Relaxed structures: WMo3Se2Te6

Biaxial strain was applied to WMo3Se2Te6 in the (0001) plane. Positive strain is tensile. The atoms and the rest of the lattice relaxed, so that the only stress is the imposed one.

WMo3Se2Te6 (P3m1), +1.5% biaxial strain in the (0001) plane, relaxed in rev-vdW-DF2 (VASP):
{"group": "P3m1", "cell": {"a": 3.528, "c": 27.4}, "sites": [["Mo", "1a", 0, 0, 0.8773], ["Mo", "1b", "1/3", "2/3", 0.1195], ["Mo", "1b", "1/3", "2/3", 0.6199], ["Se", "1a", 0, 0, 0.0616], ["Se", "1a", 0, 0, 0.5619], ["Te", "1a", 0, 0, 0.1864], ["Te", "1a", 0, 0, 0.6867], ["Te", "1b", "1/3", "2/3", 0.3107], ["Te", "1b", "1/3", "2/3", 0.444], ["Te", "1b", "1/3", "2/3", 0.811], ["Te", "1b", "1/3", "2/3", 0.9437], ["W", "1a", 0, 0, 0.3773]]}

WMo3Se2Te6 (P3m1), +3% biaxial strain in the (0001) plane, relaxed in rev-vdW-DF2 (VASP):
{"group": "P3m1", "cell": {"a": 3.581, "c": 27.194}, "sites": [["Mo", "1a", 0, 0, 0.8773], ["Mo", "1b", "1/3", "2/3", 0.1196], ["Mo", "1b", "1/3", "2/3", 0.6199], ["Se", "1a", 0, 0, 0.0618], ["Se", "1a", 0, 0, 0.5621], ["Te", "1a", 0, 0, 0.1863], ["Te", "1a", 0, 0, 0.6866], ["Te", "1b", "1/3", "2/3", 0.3109], ["Te", "1b", "1/3", "2/3", 0.4437], ["Te", "1b", "1/3", "2/3", 0.8112], ["Te", "1b", "1/3", "2/3", 0.9435], ["W", "1a", 0, 0, 0.3772]]}

WMo3Se2Te6 (P3m1), +4.5% biaxial strain in the (0001) plane, relaxed in rev-vdW-DF2 (VASP):
{"group": "P3m1", "cell": {"a": 3.633, "c": 26.944}, "sites": [["Mo", "1a", 0, 0, 0.8775], ["Mo", "1b", "1/3", "2/3", 0.1191], ["Mo", "1b", "1/3", "2/3", 0.6196], ["Se", "1a", 0, 0, 0.0616], ["Se", "1a", 0, 0, 0.5621], ["Te", "1a", 0, 0, 0.1858], ["Te", "1a", 0, 0, 0.6863], ["Te", "1b", "1/3", "2/3", 0.3113], ["Te", "1b", "1/3", "2/3", 0.4438], ["Te", "1b", "1/3", "2/3", 0.8115], ["Te", "1b", "1/3", "2/3", 0.9436], ["W", "1a", 0, 0, 0.3775]]}

WMo3Se2Te6 (P3m1), +4.5% biaxial strain in the (0001) plane, other dimensions held, relaxed in rev-vdW-DF2 (VASP):
{"group": "P3m1", "cell": {"a": 3.633, "c": 27.605}, "sites": [["Mo", "1a", 0, 0, 0.8773], ["Mo", "1b", "1/3", "2/3", 0.1195], ["Mo", "1b", "1/3", "2/3", 0.6199], ["Se", "1a", 0, 0, 0.063], ["Se", "1a", 0, 0, 0.5635], ["Te", "1a", 0, 0, 0.1847], ["Te", "1a", 0, 0, 0.6852], ["Te", "1b", "1/3", "2/3", 0.3126], ["Te", "1b", "1/3", "2/3", 0.4422], ["Te", "1b", "1/3", "2/3", 0.8128], ["Te", "1b", "1/3", "2/3", 0.942], ["W", "1a", 0, 0, 0.3773]]}
